Relaxed structures: BaCeO2F2

Biaxial strain was applied to BaCeO2F2 in the (10-10) plane. Positive strain is tensile. Indices refer to the conventional cell of the ordered crystal (R3m). The atoms and the rest of the lattice relaxed, so that the only stress is the imposed one.

BaCeO2F2 (R3m), -1% biaxial strain in the (10-10) plane, relaxed in PBE (VASP):
{"group": "Cm", "cell": {"a": 7.213, "b": 4.066, "c": 7.289, "beta": 109.16}, "sites": [["Ba", "2a", 0.2463, 0.5, 0.2398], ["Ce", "2a", 0.2566, 0, 0.7781], ["F", "2a", 0.1379, 0, 0.425], ["F", "2a", 0.3836, 0.5, 0.6507], ["O", "2a", 0.1136, 0.5, 0.8301], ["O", "2a", 0.3619, 0, 0.0763]]}

BaCeO2F2 (R3m), -0.5% biaxial strain in the (10-10) plane, relaxed in PBE (VASP):
{"group": "Cm", "cell": {"a": 7.161, "b": 4.086, "c": 7.318, "beta": 108.99}, "sites": [["Ba", "2a", 0.2536, 0, 0.7603], ["Ce", "2a", 0.2418, 0.5, 0.2217], ["F", "2a", 0.1164, 0, 0.3493], ["F", "2a", 0.36, 0.5, 0.5745], ["O", "2a", 0.1399, 0.5, 0.9245], ["O", "2a", 0.3882, 0, 0.1697]]}

BaCeO2F2 (R3m), +0.5% biaxial strain in the (10-10) plane, relaxed in PBE (VASP):
{"group": "Cm", "cell": {"a": 7.07, "b": 4.127, "c": 7.378, "beta": 108.68}, "sites": [["Ba", "2a", 0.2466, 0.5, 0.2393], ["Ce", "2a", 0.2607, 0, 0.7789], ["F", "2a", 0.1438, 0, 0.4261], ["F", "2a", 0.3837, 0.5, 0.651], ["O", "2a", 0.1087, 0.5, 0.8307], ["O", "2a", 0.3564, 0, 0.0739]]}

BaCeO2F2 (R3m), +1% biaxial strain in the (10-10) plane, relaxed in PBE (VASP):
{"group": "Cm", "cell": {"a": 7.029, "b": 4.148, "c": 7.409, "beta": 108.54}, "sites": [["Ba", "2a", 0.2466, 0.5, 0.239], ["Ce", "2a", 0.2619, 0, 0.7792], ["F", "2a", 0.1456, 0, 0.4263], ["F", "2a", 0.3838, 0.5, 0.6513], ["O", "2a", 0.1074, 0.5, 0.831], ["O", "2a", 0.3547, 0, 0.0731]]}

BaCeO2F2 (R3m), +1% biaxial strain in the (10-10) plane, other dimensions held, relaxed in PBE (VASP):
{"group": "Cm", "cell": {"a": 7.113, "b": 4.148, "c": 7.413, "beta": 108.65}, "sites": [["Ba", "2a", 0.2463, 0.5, 0.2387], ["Ce", "2a", 0.2614, 0, 0.7794], ["F", "2a", 0.1434, 0, 0.4256], ["F", "2a", 0.3842, 0.5, 0.6527], ["O", "2a", 0.1084, 0.5, 0.8308], ["O", "2a", 0.3563, 0, 0.073]]}
